Computed properties of Zr3PtAl3Ge2 (P-62m)

This crystal was modelled from Zr3PdAl3Ge2 (P-62m) by replacing Pd by Pt.

Method
The geometry is from PBEsol (our DFT code, 420 eV cutoff) under symmetry constraints. Values from the machine-learned potential PET-OMat-S follow a separate relaxation.

Computing times, on virtual CPUs of a shared AMD EPYC server
Method | k-points | One run
PBEsol (our DFT code) | 5×5×8 | 28 s on 1 CPU
r2SCAN (our DFT code) | 5×5×8 | 46 s on 1 CPU
mBEEF (VASP) | 5×5×8 | not given
HSE12s (our DFT code) | 5×5×8 | 60 s on 4 CPUs
HSE06 (our DFT code) | 5×5×8 | 62 s on 4 CPUs
PET-OMat-S | n/a | under 1 s on 1 CPU
One run is the wall time to compute the 9-atom cell from scratch, at fixed geometry with those k-points, plus any analysis of its bands, orbitals and charges, which differs between methods.

The resistivity is only the part that phonons cause in a perfect, ordered crystal, by the Boltzmann equation with harmonic phonons and no thermal expansion. In tests, half of 74 compounds measured 1.1 to 2 times r2SCAN's value, or 1.2 to 2.1 times PBEsol's, in part from their defects. A quarter measured more, carbides often several times as much, and a few about a third less than was computed. Spin-orbit coupling is left out, and can matter with Pt: in tests with Ta, W, Re, Ir and Pt, leaving it out put the resistivity 4 to 36% low. With a mean free path under about 3 nm a real metal's resistivity begins to saturate. That is left out, and may be why PBEsol puts titanium's and vanadium's about 25% high. Vanadium's is 60% high in r2SCAN, which makes its coupling too strong. The mean over directions is the inverse of the mean conductivity, and is near a polycrystal's value.

Structure
The crystal is hexagonal (P-62m). Its primitive cell in POSCAR format:
Zr3PtAl3Ge2
1.0
6.8044 0 0
-3.4022 5.8927 0
0 0 3.8736
Al Ge Zr Pt
3 2 3 1
Direct
0 0.2448 0.5
0.2448 0 0.5
0.7552 0.7552 0.5
0.6667 0.3333 0.5
0.3333 0.6667 0.5
0 0.5921 0
0.5921 0 0
0.4079 0.4079 0
0 0 0

Stability
At 0 K, PBEsol finds no imaginary vibration in a supercell of 108 atoms.

Properties
Method | Formation energy (eV/atom) | Volume per atom (Å³) | Resistivity from phonons at 300 K (mean over directions), in μΩ cm | Bulk modulus (GPa)
PBEsol | −0.803 | 17.26 | 190 | 135
PET-OMat-S | −0.766 | 17.78 | n/a | 119

It has no band gap in PBEsol, and the states at the Fermi level are mainly Zr d. It has none in HSE12s or HSE06 either.